Relaxed structures: AuNiSb

One point defect at a time was put into AuNiSb: Sb vacancy; Au vacancy; B interstitial. The perfect cell has 24 atoms. Its lattice was held, and the atoms relaxed.

AuNiSb (F-43m), relaxed in r2SCAN+SOC:
{"group": "F-43m", "cell": {"a": 6.023}, "sites": [["Au", "4d", 0.25, 0.25, 0.75], ["Ni", "4a", 0, 0, 0], ["Sb", "4c", 0.25, 0.25, 0.25]]}

A neutral Sb vacancy in AuNiSb (F-43m), 24-atom cell, relaxed in r2SCAN:
{"group": "F-43m", "cell": {"a": 12.064}, "sites": [["Au", "4c", 0.25, 0.25, 0.25], ["Au", "4d", 0.25, 0.25, 0.75], ["Au", "24f", 0, 0, 0.2401], ["Ni", "16e", 0.1229, 0.1229, 0.6229], ["Ni", "16e", 0.1287, 0.1287, 0.1287], ["Sb", "4b", 0, 0, 0.5], ["Sb", "24g", 0.003, 0.25, 0.75]]}

A neutral Sb vacancy in AuNiSb (F-43m), 24-atom cell, relaxed in PBEsol:
{"group": "F-43m", "cell": {"a": 11.987}, "sites": [["Au", "4c", 0.25, 0.25, 0.25], ["Au", "4d", 0.25, 0.25, 0.75], ["Au", "24f", 0, 0, 0.2412], ["Ni", "16e", 0.123, 0.123, 0.623], ["Ni", "16e", 0.1281, 0.1281, 0.1281], ["Sb", "4b", 0, 0, 0.5], ["Sb", "24g", 0.0028, 0.25, 0.75]]}

A neutral Sb vacancy in AuNiSb (F-43m), 24-atom cell, relaxed in r2SCAN+SOC:
{"group": "F-43m", "cell": {"a": 12.046}, "sites": [["Au", "4c", 0.25, 0.25, 0.25], ["Au", "4d", 0.25, 0.25, 0.75], ["Au", "24f", 0, 0, 0.2405], ["Ni", "16e", 0.1229, 0.1229, 0.6229], ["Ni", "16e", 0.1285, 0.1285, 0.1285], ["Sb", "4b", 0, 0, 0.5], ["Sb", "24g", 0.003, 0.25, 0.75]]}

A neutral Au vacancy in AuNiSb (F-43m), 24-atom cell, relaxed in r2SCAN:
{"group": "F-43m", "cell": {"a": 12.064}, "sites": [["Au", "4c", 0.25, 0.25, 0.25], ["Au", "24f", 0, 0, 0.2511], ["Ni", "16e", 0.126, 0.126, 0.126], ["Ni", "16e", 0.1268, 0.1268, 0.6268], ["Sb", "4a", 0, 0, 0], ["Sb", "4b", 0, 0, 0.5], ["Sb", "24g", 0.0042, 0.25, 0.75]]}

A neutral Au vacancy in AuNiSb (F-43m), 24-atom cell, relaxed in PBEsol:
{"group": "F-43m", "cell": {"a": 11.987}, "sites": [["Au", "4c", 0.25, 0.25, 0.25], ["Au", "24f", 0, 0, 0.251], ["Ni", "16e", 0.1259, 0.1259, 0.1259], ["Ni", "16e", 0.1268, 0.1268, 0.6268], ["Sb", "4a", 0, 0, 0], ["Sb", "4b", 0, 0, 0.5], ["Sb", "24g", 0.0038, 0.25, 0.75]]}

A neutral Au vacancy in AuNiSb (F-43m), 24-atom cell, relaxed in r2SCAN+SOC:
{"group": "F-43m", "cell": {"a": 12.046}, "sites": [["Au", "4c", 0.25, 0.25, 0.25], ["Au", "24f", 0, 0, 0.2511], ["Ni", "16e", 0.126, 0.126, 0.126], ["Ni", "16e", 0.1267, 0.1267, 0.6267], ["Sb", "4a", 0, 0, 0], ["Sb", "4b", 0, 0, 0.5], ["Sb", "24g", 0.004, 0.25, 0.75]]}

A neutral B interstitial in AuNiSb (F-43m), 24-atom cell, relaxed in r2SCAN:
{"group": "R3m", "cell": {"a": 8.531, "c": 20.896}, "sites": [["Au", "3a", 0, 0, 0.3421], ["Au", "3a", 0, 0, 0.8584], ["Au", "9b", 0.1758, 0.3516, 0.7028], ["Au", "9b", 0.1827, 0.3654, 0.2], ["B", "3a", 0, 0, 0.548], ["Ni", "3a", 0, 0, 0.4602], ["Ni", "3a", 0, 0, 0.9855], ["Ni", "9b", 0.0016, 0.5008, 0.9926], ["Ni", "9b", 0.1714, 0.3428, 0.8272], ["Sb", "3a", 0, 0, 0.1192], ["Sb", "3a", 0, 0, 0.6503], ["Sb", "9b", 0.0067, 0.5033, 0.614], ["Sb", "9b", 0.1708, 0.3416, 0.4489]]}

A neutral B interstitial in AuNiSb (F-43m), 24-atom cell, relaxed in PBEsol:
{"group": "R3m", "cell": {"a": 8.476, "c": 20.762}, "sites": [["Au", "3a", 0, 0, 0.3421], ["Au", "3a", 0, 0, 0.8591], ["Au", "9b", 0.1753, 0.3506, 0.7028], ["Au", "9b", 0.1831, 0.3662, 0.1999], ["B", "3a", 0, 0, 0.5481], ["Ni", "3a", 0, 0, 0.4596], ["Ni", "3a", 0, 0, 0.9863], ["Ni", "9b", 0.002, 0.501, 0.9919], ["Ni", "9b", 0.1715, 0.3431, 0.8274], ["Sb", "3a", 0, 0, 0.1193], ["Sb", "3a", 0, 0, 0.651], ["Sb", "9b", 0.0071, 0.5036, 0.6141], ["Sb", "9b", 0.1712, 0.3423, 0.4487]]}

A neutral B interstitial in AuNiSb (F-43m), 24-atom cell, relaxed in r2SCAN+SOC:
{"group": "R3m", "cell": {"a": 8.518, "c": 20.864}, "sites": [["Au", "3a", 0, 0, 0.3417], ["Au", "3a", 0, 0, 0.8579], ["Au", "9b", 0.1758, 0.3517, 0.7029], ["Au", "9b", 0.1831, 0.3662, 0.2], ["B", "3a", 0, 0, 0.5482], ["Ni", "3a", 0, 0, 0.4601], ["Ni", "3a", 0, 0, 0.9852], ["Ni", "9b", 0.0017, 0.5008, 0.9925], ["Ni", "9b", 0.1716, 0.3433, 0.8274], ["Sb", "3a", 0, 0, 0.1189], ["Sb", "3a", 0, 0, 0.6506], ["Sb", "9b", 0.0066, 0.5033, 0.6141], ["Sb", "9b", 0.1709, 0.3418, 0.449]]}
